Tetragonal W2MoGe2Si4 from first principles

The starting structure is that of WSi2 (I4/mmm), with 1/3 of the Si replaced by Ge and 1/3 of the W replaced by Mo in one ordered arrangement.

r2SCAN: meta-GGA DFT (our DFT code), gave the structure
PBEsol: plane-wave DFT (our DFT code), relaxed for itself
SevenNet-l3i5: machine-learned potential, relaxed for itself

Computing times, on virtual CPUs of a shared AMD EPYC server
Method | k-points | One run
r2SCAN (our DFT code) | 9×9×9 | 77 s on 1 CPU
r2SCAN (VASP) | 9×9×9 | not given
PBEsol (our DFT code) | 9×9×9 | 56 s on 1 CPU
r2SCAN+SOC (our DFT code) | 9×9×9 | 82 s on 2 CPUs
rMS-RPBEl (VASP) | 9×9×9 | not given
HSE06 (our DFT code) | 9×9×9 | 73 s on 12 CPUs
SevenNet-l3i5 | n/a | under 1 s on 1 CPU
One run is the wall time to compute the 9-atom cell from scratch, at fixed geometry with those k-points, plus any analysis of its bands, orbitals and charges, which differs between methods.

The density of states is a broadened average over interpolated bands, and can be 20% or more from the value at the Fermi level itself.

Property | Method and value
Formation energy (eV/atom) | r2SCAN gives −0.206, PBEsol gives −0.350, SevenNet-l3i5 gives −0.255
Volume per atom (Å³) | r2SCAN gives 13.94, PBEsol gives 13.84, SevenNet-l3i5 gives 14.26
Bulk modulus (GPa) | PBEsol gives 214, SevenNet-l3i5 gives 214
Density of states at E_F (states/eV per atom) | r2SCAN gives 0.09, PBEsol gives 0.13
Shear modulus (GPa) | PBEsol gives 181, SevenNet-l3i5 gives 91
Debye temperature from elasticity (K) | PBEsol gives 593, SevenNet-l3i5 gives 429
Highest phonon at Γ (cm⁻¹) | PBEsol gives 418, SevenNet-l3i5 gives 452

It has no band gap in r2SCAN, and the states at the Fermi level are mainly W d and Mo d. It has none in HSE06 either.

At 0 K, PBEsol finds no imaginary vibration at the zone centre.

The crystal is tetragonal (I4mm). Its primitive cell in extended XYZ format, in Å:
9
Lattice="-3.2464 0 0 0 3.2464 0 1.6232 -1.6232 -11.904" pbc="T T T"
Si 0 0 -2.691
Si 0 0 -5.246
Si -1.623 1.623 -9.266
Si 0 0 -10.568
Ge -1.623 1.623 -6.652
Ge -1.623 1.623 -1.291
Mo 0 0 -7.976
W -1.623 1.623 -11.863
W -1.623 1.623 -3.967